Relaxed structures: HfZrTiN3

Biaxial strain was applied to HfZrTiN3 in the (001) plane. Positive strain is tensile. Indices refer to the conventional cell of the ordered crystal (Imm2). The atoms and the rest of the lattice relaxed, so that the only stress is the imposed one.

HfZrTiN3 (Imm2), -1% biaxial strain in the (001) plane, relaxed in PBE (VASP):
{"group": "Imm2", "cell": {"a": 3.135, "b": 4.435, "c": 9.57}, "sites": [["Hf", "2b", 0, 0.5, 0.3352], ["N", "2a", 0, 0, 0.3398], ["N", "2a", 0, 0, 0.6657], ["N", "2a", 0, 0, 0.9948], ["Ti", "2b", 0, 0.5, 0.0016], ["Zr", "2b", 0, 0.5, 0.663]]}

HfZrTiN3 (Imm2), -2% biaxial strain in the (001) plane, relaxed in PBE (VASP):
{"group": "Imm2", "cell": {"a": 3.103, "b": 4.39, "c": 9.643}, "sites": [["Hf", "2b", 0, 0.5, 0.3356], ["N", "2a", 0, 0, 0.3399], ["N", "2a", 0, 0, 0.6657], ["N", "2a", 0, 0, 0.9946], ["Ti", "2b", 0, 0.5, 0.0019], ["Zr", "2b", 0, 0.5, 0.6623]]}

HfZrTiN3 (Imm2), -3% biaxial strain in the (001) plane, relaxed in PBE (VASP):
{"group": "Imm2", "cell": {"a": 3.071, "b": 4.346, "c": 9.72}, "sites": [["Hf", "2b", 0, 0.5, 0.3359], ["N", "2a", 0, 0, 0.34], ["N", "2a", 0, 0, 0.6658], ["N", "2a", 0, 0, 0.9944], ["Ti", "2b", 0, 0.5, 0.0022], ["Zr", "2b", 0, 0.5, 0.6616]]}

HfZrTiN3 (Imm2), -3% biaxial strain in the (001) plane, other dimensions held, relaxed in PBE (VASP):
{"group": "Imm2", "cell": {"a": 3.071, "b": 4.346, "c": 9.5}, "sites": [["Hf", "2b", 0, 0.5, 0.3349], ["N", "2a", 0, 0, 0.3408], ["N", "2a", 0, 0, 0.6645], ["N", "2a", 0, 0, 0.995], ["Ti", "2b", 0, 0.5, 0.0017], ["Zr", "2b", 0, 0.5, 0.6631]]}
